Relaxed structures: In8Al

In In8Al, every In atom was replaced by Mg, Cd or Tl. Each began in the structure of In8Al, and the atoms and the lattice relaxed within its symmetry.

In8Al (I4/mmm), relaxed in PBEsol (our DFT code):
{"group": "I4/mmm", "cell": {"a": 10.107, "c": 4.342}, "sites": [["Al", "2a", 0, 0, 0], ["In", "8h", 0.1615, 0.1615, 0.5], ["In", "8i", 0, 0.3296, 0]]}

In8Al (I4/mmm), relaxed in mBEEF (VASP):
{"group": "I4/mmm", "cell": {"a": 10.09, "c": 4.396}, "sites": [["Al", "2a", 0, 0, 0], ["In", "8h", 0.1618, 0.1618, 0.5], ["In", "8i", 0, 0.3265, 0]]}

In8Al (I4/mmm), relaxed in HSE06 (our DFT code):
{"group": "I4/mmm", "cell": {"a": 10.237, "c": 4.405}, "sites": [["Al", "2a", 0, 0, 0], ["In", "8h", 0.1611, 0.1611, 0.5], ["In", "8i", 0, 0.3292, 0]]}

In8Al (I4/mmm), relaxed in LDA (SIESTA):
{"group": "I4/mmm", "cell": {"a": 10.021, "c": 4.283}, "sites": [["Al", "2a", 0, 0, 0], ["In", "8h", 0.1617, 0.1617, 0.5], ["In", "8i", 0, 0.3299, 0]]}

Mg8Al (I4/mmm), relaxed in r2SCAN (our DFT code):
{"group": "I4/mmm", "cell": {"a": 9.395, "c": 4.441}, "sites": [["Al", "2a", 0, 0, 0], ["Mg", "8h", 0.1621, 0.1621, 0.5], ["Mg", "8i", 0, 0.3282, 0]]}

Mg8Al (I4/mmm), relaxed in mBEEF (VASP):
{"group": "I4/mmm", "cell": {"a": 9.36, "c": 4.433}, "sites": [["Al", "2a", 0, 0, 0], ["Mg", "8h", 0.1625, 0.1625, 0.5], ["Mg", "8i", 0, 0.327, 0]]}

Mg8Al (I4/mmm), relaxed in HSE06 (our DFT code):
{"group": "I4/mmm", "cell": {"a": 9.435, "c": 4.467}, "sites": [["Al", "2a", 0, 0, 0], ["Mg", "8h", 0.162, 0.162, 0.5], ["Mg", "8i", 0, 0.3279, 0]]}

Mg8Al (I4/mmm), relaxed in LDA (SIESTA):
{"group": "I4/mmm", "cell": {"a": 9.278, "c": 4.383}, "sites": [["Al", "2a", 0, 0, 0], ["Mg", "8h", 0.1631, 0.1631, 0.5], ["Mg", "8i", 0, 0.3291, 0]]}

Cd8Al (I4/mmm), unstable to distortion according to a learned potential, relaxed in PBEsol (our DFT code):
{"group": "I4/mmm", "cell": {"a": 9.244, "c": 4.333}, "sites": [["Al", "2a", 0, 0, 0], ["Cd", "8h", 0.1647, 0.1647, 0.5], ["Cd", "8i", 0, 0.331, 0]]}

Cd8Al (I4/mmm), unstable to distortion according to a learned potential, relaxed in mBEEF (VASP):
{"group": "I4/mmm", "cell": {"a": 9.334, "c": 4.387}, "sites": [["Al", "2a", 0, 0, 0], ["Cd", "8h", 0.1634, 0.1634, 0.5], ["Cd", "8i", 0, 0.3285, 0]]}

Cd8Al (I4/mmm), unstable to distortion according to a learned potential, relaxed in HSE06 (our DFT code):
{"group": "I4/mmm", "cell": {"a": 9.42, "c": 4.419}, "sites": [["Al", "2a", 0, 0, 0], ["Cd", "8h", 0.1642, 0.1642, 0.5], ["Cd", "8i", 0, 0.3304, 0]]}

Cd8Al (I4/mmm), unstable to distortion according to a learned potential, relaxed in LDA (SIESTA):
{"group": "I4/mmm", "cell": {"a": 9.102, "c": 4.271}, "sites": [["Al", "2a", 0, 0, 0], ["Cd", "8h", 0.1653, 0.1653, 0.5], ["Cd", "8i", 0, 0.3315, 0]]}

Tl8Al (I4/mmm), relaxed in r2SCAN (our DFT code):
{"group": "I4/mmm", "cell": {"a": 11.73, "c": 3.784}, "sites": [["Al", "2a", 0, 0, 0], ["Tl", "8h", 0.1578, 0.1578, 0.5], ["Tl", "8i", 0, 0.3315, 0]]}

Tl8Al (I4/mmm), relaxed in mBEEF (VASP):
{"group": "I4/mmm", "cell": {"a": 11.745, "c": 3.756}, "sites": [["Al", "2a", 0, 0, 0], ["Tl", "8h", 0.1543, 0.1543, 0.5], ["Tl", "8i", 0, 0.3308, 0]]}

Tl8Al (I4/mmm), relaxed in HSE06 (our DFT code):
{"group": "I4/mmm", "cell": {"a": 11.732, "c": 3.795}, "sites": [["Al", "2a", 0, 0, 0], ["Tl", "8h", 0.1585, 0.1585, 0.5], ["Tl", "8i", 0, 0.3313, 0]]}

Tl8Al (I4/mmm), relaxed in LDA (SIESTA):
{"group": "I4/mmm", "cell": {"a": 11.406, "c": 3.685}, "sites": [["Al", "2a", 0, 0, 0], ["Tl", "8h", 0.1599, 0.1599, 0.5], ["Tl", "8i", 0, 0.3321, 0]]}

Tl8Al (I4/mmm), held on the lattice of In8Al, relaxed in PBEsol (our DFT code):
{"group": "I4/mmm", "cell": {"a": 10.107, "c": 4.341}, "sites": [["Al", "2a", 0, 0, 0], ["Tl", "8h", 0.1611, 0.1611, 0.5], ["Tl", "8i", 0, 0.3293, 0]]}

Tl8Al (I4/mmm), held on the lattice of In8Al, relaxed in r2SCAN (our DFT code):
{"group": "I4/mmm", "cell": {"a": 10.164, "c": 4.4}, "sites": [["Al", "2a", 0, 0, 0], ["Tl", "8h", 0.1601, 0.1601, 0.5], ["Tl", "8i", 0, 0.3281, 0]]}

Tl8Al (I4/mmm), held on the lattice of In8Al, relaxed in mBEEF (VASP):
{"group": "I4/mmm", "cell": {"a": 10.094, "c": 4.393}, "sites": [["Al", "2a", 0, 0, 0], ["Tl", "8h", 0.1595, 0.1595, 0.5], ["Tl", "8i", 0, 0.3273, 0]]}

Tl8Al (I4/mmm), held on the lattice of In8Al, relaxed in HSE06 (our DFT code):
{"group": "I4/mmm", "cell": {"a": 10.236, "c": 4.405}, "sites": [["Al", "2a", 0, 0, 0], ["Tl", "8h", 0.1606, 0.1606, 0.5], ["Tl", "8i", 0, 0.3285, 0]]}

Tl8Al (I4/mmm), held on the lattice of In8Al, relaxed in LDA (SIESTA):
{"group": "I4/mmm", "cell": {"a": 10.022, "c": 4.283}, "sites": [["Al", "2a", 0, 0, 0], ["Tl", "8h", 0.1614, 0.1614, 0.5], ["Tl", "8i", 0, 0.3298, 0]]}
